Relaxed structures: LuH3O3

Biaxial strain was applied to LuH3O3 in the (11-20) plane. Positive strain is tensile. The atoms and the rest of the lattice relaxed, so that the only stress is the imposed one.

LuH3O3 (P63), -3% biaxial strain in the (11-20) plane, relaxed in PBEsol (VASP):
{"group": "P2_1", "cell": {"a": 6.072, "b": 3.318, "c": 6.092, "beta": 116.24}, "sites": [["H", "2a", 0.1349, 0.6509, 0.8747], ["H", "2a", 0.1395, 0.63, 0.3037], ["H", "2a", 0.2767, 0.1404, 0.1576], ["Lu", "2a", 0.3406, 0.1884, 0.6782], ["O", "2a", 0.0831, 0.7034, 0.7003], ["O", "2a", 0.3134, 0.6981, 0.4047], ["O", "2a", 0.3898, 0.1994, 0.0863]]}

LuH3O3 (P63), -1.5% biaxial strain in the (11-20) plane, relaxed in PBEsol (VASP):
{"group": "P2_1", "cell": {"a": 6.106, "b": 3.369, "c": 6.109, "beta": 118.33}, "sites": [["H", "2a", 0.1353, 0.6363, 0.289], ["H", "2a", 0.1409, 0.6454, 0.8709], ["H", "2a", 0.2784, 0.1401, 0.1521], ["Lu", "2a", 0.3357, 0.1876, 0.6711], ["O", "2a", 0.0824, 0.7017, 0.6942], ["O", "2a", 0.3114, 0.6994, 0.3978], ["O", "2a", 0.3919, 0.2, 0.0847]]}

LuH3O3 (P63), +1.5% biaxial strain in the (11-20) plane, relaxed in PBEsol (VASP):
{"group": "P2_1", "cell": {"a": 6.065, "b": 3.472, "c": 6.196, "beta": 119.28}, "sites": [["H", "2a", 0.1342, 0.1383, 0.2861], ["H", "2a", 0.1421, 0.1432, 0.8633], ["H", "2a", 0.2706, 0.6464, 0.1416], ["Lu", "2a", 0.3365, 0.6848, 0.6683], ["O", "2a", 0.0831, 0.1996, 0.6883], ["O", "2a", 0.3126, 0.1982, 0.3983], ["O", "2a", 0.3904, 0.7002, 0.0821]]}

LuH3O3 (P63), +3% biaxial strain in the (11-20) plane, relaxed in PBEsol (VASP):
{"group": "P2_1", "cell": {"a": 5.994, "b": 3.523, "c": 6.248, "beta": 118.64}, "sites": [["H", "2a", 0.1267, 0.8059, 0.8635], ["H", "2a", 0.1565, 0.7902, 0.2927], ["H", "2a", 0.2795, 0.2987, 0.1415], ["Lu", "2a", 0.3306, 0.337, 0.6695], ["O", "2a", 0.0877, 0.8502, 0.4029], ["O", "2a", 0.3072, 0.8545, 0.9193], ["O", "2a", 0.3962, 0.3529, 0.3137]]}

LuH3O3 (P63), +3% biaxial strain in the (11-20) plane, other dimensions held, relaxed in PBEsol (VASP) (doubtful: a control may not isolate what it is meant to, or may not be quite as described):
{"group": "P2_1", "cell": {"a": 6.148, "b": 3.523, "c": 6.287, "beta": 119.27}, "sites": [["H", "2a", 0.1369, 0.1683, 0.2878], ["H", "2a", 0.1418, 0.1693, 0.8602], ["H", "2a", 0.2727, 0.67, 0.1408], ["Lu", "2a", 0.3366, 0.6743, 0.6681], ["O", "2a", 0.0858, 0.1764, 0.6853], ["O", "2a", 0.3158, 0.176, 0.4034], ["O", "2a", 0.3958, 0.6763, 0.0847]]}
